Relaxed structures: Cs2MgPb

One point defect at a time was put into Cs2MgPb: Mg vacancy; Pb-on-Mg antisite; He interstitial. The perfect cell has 32 atoms. Its lattice was held, and the atoms relaxed.

Cs2MgPb (Cmcm), relaxed in HSE06:
{"group": "Cmcm", "cell": {"a": 12.304, "b": 9.177, "c": 7.04}, "sites": [["Cs", "8g", 0.1685, 0.3599, 0.25], ["Mg", "4a", 0, 0, 0], ["Pb", "4c", 0, 0.2432, 0.75]]}

A neutral Pb-on-Mg antisite in Cs2MgPb (Cmcm), 32-atom cell, relaxed in HSE06:
32
Lattice="0 9.1769 7.0401 0 -9.1769 7.0401 12.3042 0 0" pbc="T T T"
Pb 12.29 0.295 0.501
Cs 4.058 -1.24 1.78
Cs 8.221 -1.244 1.778
Mg 12.289 0.02 3.481
Mg 6.139 4.605 3.54
Cs 2.061 -3.315 5.268
Cs 10.213 -3.314 5.271
Pb 6.137 -2.344 5.264
Cs 4.065 1.312 5.277
Cs 8.212 1.307 5.277
Pb 12.292 2.235 5.308
Cs 2.003 5.995 5.336
Cs 10.273 5.99 5.334
Pb 6.138 6.831 5.315
Mg 6.139 -4.58 7.027
Mg 12.29 -0.032 6.999
Mg 6.139 4.591 7.071
Pb 12.288 -2.305 8.738
Cs 2.081 3.204 8.734
Cs 10.195 3.203 8.731
Pb 6.139 -6.795 8.804
Cs 4.064 -1.308 8.791
Cs 8.207 -1.308 8.792
Pb 6.139 2.338 8.815
Pb 12.289 6.763 8.795
Cs 2.028 -5.816 8.867
Cs 10.25 -5.817 8.869
Mg 12.29 -0.048 10.414
Mg 6.138 4.585 10.557
Pb 12.291 2.153 12.221
Cs 4.059 1.277 12.343
Cs 8.223 1.277 12.343

A neutral Pb-on-Mg antisite in Cs2MgPb (Cmcm), 32-atom cell, relaxed in PBEsol:
32
Lattice="0 9.0121 6.8758 0 -9.0121 6.8758 12.0324 0 0" pbc="T T T"
Pb 12.018 0.246 0.343
Cs 3.958 -1.213 1.718
Cs 8.052 -1.209 1.718
Mg 6.003 -4.512 3.442
Mg 12.019 0.024 3.374
Mg 6.002 4.513 3.459
Pb 6.004 -2.235 5.136
Cs 3.969 1.27 5.144
Cs 8.032 1.271 5.145
Cs 2.032 -3.199 5.162
Cs 9.975 -3.197 5.162
Pb 12.017 2.237 5.171
Cs 1.987 5.797 5.196
Cs 10.021 5.799 5.196
Pb 6.005 6.759 5.193
Mg 6.002 -4.499 6.851
Mg 12.019 -0.023 6.87
Mg 6.003 4.499 6.901
Cs 2.056 3.138 8.54
Cs 9.948 3.143 8.54
Pb 6 -6.733 8.588
Cs 1.987 -5.721 8.621
Cs 10.015 -5.72 8.621
Pb 12.021 -2.274 8.617
Cs 3.975 -1.272 8.604
Cs 8.033 -1.273 8.605
Pb 6.001 2.229 8.613
Pb 12.022 6.595 8.558
Mg 12.019 -0.051 10.358
Pb 12.016 2.313 11.931
Cs 3.949 1.235 12.061
Cs 8.051 1.237 12.059

A neutral Pb-on-Mg antisite in Cs2MgPb (Cmcm), 32-atom cell, relaxed in r2SCAN:
32
Lattice="0 9.1546 6.9906 0 -9.1546 6.9906 12.2715 0 0" pbc="T T T"
Pb 12.259 0.295 0.506
Cs 4.04 -1.211 1.767
Cs 8.203 -1.209 1.767
Mg 12.258 0.024 3.465
Mg 6.121 4.592 3.513
Cs 2.049 -3.338 5.23
Cs 10.195 -3.34 5.229
Pb 6.121 -2.337 5.226
Cs 4.062 1.282 5.24
Cs 8.183 1.282 5.243
Pb 12.258 2.239 5.271
Cs 1.986 5.958 5.302
Cs 10.255 5.955 5.301
Pb 6.12 6.81 5.278
Mg 12.257 -0.03 6.942
Mg 6.122 -4.569 6.973
Mg 6.122 4.581 7.026
Pb 6.123 -6.777 8.738
Pb 12.256 -2.296 8.675
Cs 4.063 -1.272 8.727
Cs 8.179 -1.277 8.727
Cs 2.074 3.219 8.673
Cs 10.172 3.222 8.675
Cs 2.014 -5.782 8.795
Cs 10.231 -5.785 8.794
Pb 6.124 2.333 8.757
Pb 12.257 6.734 8.755
Mg 12.256 -0.044 10.335
Mg 6.122 4.575 10.484
Pb 12.258 2.156 12.123
Cs 4.044 1.24 12.258
Cs 8.201 1.238 12.257

A neutral He interstitial in Cs2MgPb (Cmcm), 32-atom cell, relaxed in HSE06:
{"group": "P2/m", "cell": {"a": 11.566, "b": 12.304, "c": 11.566, "beta": 105.01}, "sites": [["Cs", "4o", 0.0545, 0.1689, 0.6947], ["Cs", "4o", 0.1988, 0.3291, 0.056], ["Cs", "4o", 0.3036, 0.3324, 0.4463], ["Cs", "4o", 0.4442, 0.1683, 0.8042], ["He", "1b", 0, 0.5, 0], ["Mg", "1a", 0, 0, 0], ["Mg", "1e", 0.5, 0.5, 0], ["Mg", "1f", 0, 0.5, 0.5], ["Mg", "1g", 0.5, 0, 0.5], ["Mg", "2m", 0.2502, 0, 0.25], ["Mg", "2n", 0.2516, 0.5, 0.7497], ["Pb", "2m", 0.2467, 0, 0.0033], ["Pb", "2m", 0.2533, 0, 0.4965], ["Pb", "2n", 0.0055, 0.5, 0.7421], ["Pb", "2n", 0.4986, 0.5, 0.7539]]}

A neutral He interstitial in Cs2MgPb (Cmcm), 32-atom cell, relaxed in PBEsol:
{"group": "P2/m", "cell": {"a": 11.336, "b": 12.032, "c": 11.336, "beta": 105.32}, "sites": [["Cs", "4o", 0.0551, 0.1694, 0.6941], ["Cs", "4o", 0.1979, 0.3288, 0.0567], ["Cs", "4o", 0.3043, 0.3319, 0.4458], ["Cs", "4o", 0.4436, 0.1688, 0.8049], ["He", "1b", 0, 0.5, 0], ["Mg", "1a", 0, 0, 0], ["Mg", "1e", 0.5, 0.5, 0], ["Mg", "1f", 0, 0.5, 0.5], ["Mg", "1g", 0.5, 0, 0.5], ["Mg", "2m", 0.2502, 0, 0.25], ["Mg", "2n", 0.251, 0.5, 0.75], ["Pb", "2m", 0.2499, 0, 0.4998], ["Pb", "2m", 0.2501, 0, 0.9998], ["Pb", "2n", 0.001, 0.5, 0.7443], ["Pb", "2n", 0.4986, 0.5, 0.2497]]}

A neutral He interstitial in Cs2MgPb (Cmcm), 32-atom cell, relaxed in r2SCAN:
{"group": "P2/m", "cell": {"a": 11.518, "b": 12.271, "c": 11.518, "beta": 105.27}, "sites": [["Cs", "4o", 0.0563, 0.1684, 0.6932], ["Cs", "4o", 0.197, 0.33, 0.058], ["Cs", "4o", 0.3052, 0.333, 0.4449], ["Cs", "4o", 0.4427, 0.1678, 0.806], ["He", "1b", 0, 0.5, 0], ["Mg", "1a", 0, 0, 0], ["Mg", "1e", 0.5, 0.5, 0], ["Mg", "1f", 0, 0.5, 0.5], ["Mg", "1g", 0.5, 0, 0.5], ["Mg", "2m", 0.2501, 0, 0.25], ["Mg", "2n", 0.2516, 0.5, 0.7501], ["Pb", "2m", 0.2466, 0, 0.0034], ["Pb", "2m", 0.2534, 0, 0.4964], ["Pb", "2n", 0.0056, 0.5, 0.742], ["Pb", "2n", 0.4985, 0.5, 0.7539]]}
